Crystal record: TlBiSbBr (R3m)

This crystal was built from TlBiAsI (R3m; itself made from TlBiTe2 by substitution) by replacing I by Br, then replacing As by Sb.

Structure relaxed by PBE in the program VASP. Also run on that structure: the hybrid PBE0@PBE (GPAW). Relaxed separately: the machine-learned potential PET-OMat-S and revTPSS (VASP).

Computing times, on virtual CPUs of a shared server
Method | k-points | One run
PBE (VASP) | 9×9×9 | not given
revTPSS (VASP) | 9×9×9 | not given
PBE0@PBE (GPAW) | 5×5×5 | 13 min on 4 CPUs
PET-OMat-S | n/a | under 1 s on 1 CPU
One run is the wall time to compute the 4-atom cell from scratch, at fixed geometry with those k-points, plus any analysis of its bands, orbitals and charges, which differs between methods.

The PBE0@PBE k-mesh misses a band edge, which was reached by a step of 0.23 eV along the PBE bands. Spin-orbit coupling is left out of the properties listed below, though the crystal holds Bi and Tl. The formation energy's elemental references include the Br2 molecule. In PBE, the valence edge lies off the points of symmetry and was only roughly located, which at times puts the hole mass 10% or more off.

Trigonal, R3m (No. 160, hexagonal axes), with a = 4.463 Å, c = 25.364 Å
Sb 3a (0, 0, 0.2608)
Br 3a (0, 0, 0.7550)
Tl 3a (0, 0, 0.4943)
Bi 3a (0, 0, 0.9900)

Tl has 3 Br at 3.17 and 3 Sb at 3.61 Å; Bi has 3 Br at 3.59 and 3 Sb at 3.03 Å.

Band gap (eV): PBE gives 0.30, PBE0@PBE gives 0.83, revTPSS gives 0.13
Formation energy (eV/atom): PBE gives −0.404, PET-OMat-S gives −0.410, revTPSS gives −0.355
Volume per atom (Å³): PBE gives 36.47, PET-OMat-S gives 36.37, revTPSS gives 34.37
Bulk modulus (GPa): PET-OMat-S gives 19
Harmonic-mean electron mass (m_e): PBE gives 0.236
Harmonic-mean hole mass (m_e): PBE gives 0.21
Shear modulus (GPa): PET-OMat-S gives 10
Debye temperature from elasticity (K): PET-OMat-S gives 121
Highest TO phonon at Γ (cm⁻¹): PBE gives 150, PET-OMat-S gives 148

In PBE the gap is indirect.

At 0 K, PBE finds no imaginary vibration at the zone centre.